Magnetic moments of ScMn4B3O10 (Cm)

The starting structure is that of Cd4BiB3O10 (Cm), with Cd replaced by Mn, and Bi replaced by Sc.

VASP relaxed the atoms and the lattice in PBE+U, with PBE PAW potentials (B, O, Sc_sv, Mn_pv), a 520 eV cutoff, Gaussian smearing of 0.05 eV, U = 3.9 eV on Mn d and 3×3×7 k-points along the computed cell's own vectors. r2SCAN was run once at that geometry, with no U, from the same starting spins. The spins are collinear and spin–orbit coupling is left out, so no moment has an orbital part. An atom's moment is the part within a sphere round it, so the atoms' moments needn't add up to the cell's. In a test, such moments on V to Ni lay typically 0.2 to 0.4 μB from measured ordered moments. In a test, a search of spin orders like the one below ended with antiparallel spins for three in four known antiferromagnets, and with parallel ones for seven in eight ferromagnets.

Computing times, on virtual CPUs of a shared server
Method | k-points | Work | Runs | Total CPU time
PBE+U (VASP) | 3×3×7 | 1 cell of 18 atoms, relaxed | 6 | 76 min
r2SCAN (VASP) | 3×3×7 | 1 cell of 18 atoms, fixed geometry | 1 | 35 min
A total includes any relaxation, mostly from another method's geometry, and further runs for band edges, spin states, other properties or references, whose cells and meshes can differ.

The PBE+U formation energy is against the pure elements, each relaxed by the same method but with no U on Mn. It includes the fitted corrections of Wang et al. (2021) that the Materials Project uses: −0.687 eV for each O and −1.668 eV for each Mn. In a test on known compounds, such values lay typically 0.05 eV per atom from measured enthalpies, and over 0.18 in one case of ten. It doesn't show whether the crystal is stable against other compounds.

The crystal is monoclinic (Cm). Its 18-atom cell in POSCAR format:
ScMn4B3O10
1.0
3.8772 -7.8059 0.0266
3.8772 7.8059 0.0266
-0.5847 0 3.2223
B O Sc Mn
3 10 1 4
Direct
0.4161 0.8094 0.4199
0.8094 0.4161 0.4199
0.1859 0.1859 0.7909
0.6124 0.3312 0.4114
0.3312 0.6124 0.4114
0.3207 0.8701 0.22
0.8701 0.3207 0.22
0.9526 0.6028 0.6277
0.6028 0.9526 0.6277
0.1737 0.0202 0.7384
0.0202 0.1737 0.7384
0.3667 0.3667 0.8968
0.725 0.725 0.0656
0.554 0.554 0.4864
0.0261 0.8022 0.1696
0.8022 0.0261 0.1696
0.4702 0.1098 0.8399
0.1098 0.4702 0.8399

Spin moments in μB, in the same order of atoms:
PBE+U: −0.01 0.01 0.00 0.02 −0.02 0.04 −0.04 0.02 −0.02 0.04 −0.04 0.00 0.00 0.00 4.63 −4.63 4.64 −4.64
r2SCAN: −0.01 0.01 0.00 0.04 −0.04 0.06 −0.06 0.03 −0.03 0.07 −0.07 0.00 0.00 0.00 4.56 −4.56 4.57 −4.57

Net spin moment of the 18-atom cell: PBE+U gives 0.00 μB, r2SCAN gives 0.00 μB
Formation energy: PBE+U gives −2.657 eV/atom
Volume: PBE+U gives 10.85 Å³ per atom

In PBE+U the state given has antiparallel spins that cancel, and a gap at the computed k-points. Its spins started with sizes of 5 μB on Mn. The crystal was first relaxed from a start with parallel spins, and two other patterns of signs were then tried at that geometry. The lower lay 12 meV per atom of Mn below the first state, so it was relaxed in its turn and is the one given. The first had parallel spins, with a net moment of 20.00 μB for this cell. An order that wasn't tried may lie lower. The relaxation kept the symmetry of the atoms and their starting spins. Any distortions of under 0.02 Å were then averaged out.